TiRu2NbO8 (Cmmm)

TiRu2NbO8 was built from TiV2NbO8 (Cmmm; itself made from VO2 by substitution) by replacing V by Ru.

How was it computed?
Structure relaxed by r2SCAN in a DFT program. Relaxed separately: PBEsol and the machine-learned potential PET-OMat-S.

Computing times, on virtual CPUs of a shared Intel Xeon (Granite Rapids) server
Method | k-points | One run
r2SCAN | 7×7×5 | 2.9 min on 2 CPUs
PBEsol | 7×7×5 | 97 s on 2 CPUs
r2SCAN (second run) | 7×7×5 | 3.6 min on 1 CPU
HSEsol | 4×4×3 | 83 s on 6 CPUs
PET-OMat-S | n/a | under 1 s on 1 CPU
One run is the wall time to compute the 12-atom cell from scratch, at fixed geometry with those k-points, plus any analysis of its bands, orbitals and charges, which differs between methods.

r2SCAN tends to overstate a metal's moments. The density of states is a broadened average over interpolated bands, and can be 20% or more from the value at the Fermi level itself. The spins were started parallel, and another order may lie lower.

What does the calculation predict?
Property | Method and value
Formation energy (eV/atom) | r2SCAN gives −2.130
Spin moment per atom (μB) | r2SCAN gives 0.25, PBEsol gives 0.15
Volume per atom (Å³) | r2SCAN gives 10.90, PET-OMat-S gives 11.20
Bulk modulus (GPa) | PET-OMat-S gives 214
Density of states within 0.4 eV of E_F (states/eV per atom) | r2SCAN gives 0.36, PBEsol gives 0.53

It has no band gap in r2SCAN, and the states at the Fermi level are mainly Ru d and O p.

What is known of its stability?
At 0 K, PET-OMat-S finds it unstable, with imaginary vibration in a supercell of 48 atoms (down to 49i cm⁻¹).

Where are the atoms?
The crystal is orthorhombic, Cmmm (No. 65), with a = 6.585 Å, b = 6.598 Å, c = 6.022 Å. Its sites are O 4i (0, 0.294, 0), 8o (0.194, 0, 0.249), 4j (0, 0.306, 1/2); Ti 2a (0, 0, 0); Ru 4l (0, 1/2, 0.240); Nb 2d (0, 0, 1/2).